Computed properties of NiPtAl6 (P-6m2)

This crystal was modelled from IrAgAl6 (P-6m2; itself made from IrAl3 by substitution) by replacing Ir by Ni, then replacing Ag by Pt.

How was it computed?
We optimised the atoms and lattice with plane-wave PBE in VASP, keeping the symmetry. We then ran LAK (VASP) on the result. For comparison we relaxed it with the machine-learned potential PET-OMat-S.

Computing times, on virtual CPUs of a shared server
Method | k-points | One run
PBE (VASP) | 11×11×5 | 70 s on 1 CPU
LAK (VASP) | 11×11×5 | 3.4 min on 2 CPUs
PET-OMat-S | n/a | under 1 s on 1 CPU
One run is the wall time to compute the 8-atom cell from scratch, at fixed geometry with those k-points, plus any analysis of its bands, orbitals and charges, which differs between methods.

A machine-learned potential finds that this structure, once disturbed, distorts and gains at least 115 meV per atom. The density of states is a broadened average over interpolated bands, and can be 20% or more from the value at the Fermi level itself. The properties listed below are for a state with no moment on Ni.

Where are the atoms?
data_NiPtAl6
_symmetry_space_group_name_H-M 'P-6m2'
_symmetry_Int_Tables_number 187
_cell_length_a 4.315
_cell_length_b 4.315
_cell_length_c 7.67
_cell_angle_alpha 90
_cell_angle_beta 90
_cell_angle_gamma 120
loop_
_atom_site_label
_atom_site_fract_x
_atom_site_fract_y
_atom_site_fract_z
Al1 0.3333 0.6667 0
Al2 0.3333 0.6667 0.5
Al3 0.6667 0.3333 0.3334
Al4 0 0 0.1833
Pt1 0.6667 0.3333 0
Ni1 0 0 0.5

What does the calculation predict?
Property | Method and value
Formation energy (eV/atom) | PBE gives −0.382, PET-OMat-S gives −0.409
Volume per atom (Å³) | PBE gives 15.46, PET-OMat-S gives 15.59
Density of states at E_F (states/eV per atom) | PBE gives 0.49, LAK gives 0.41

It has no band gap in PBE. The force field EAM disagrees on the volume per atom, giving 16.86 Å³.

What is known of its stability?
At 0 K, PET-OMat-S finds it unstable against strain.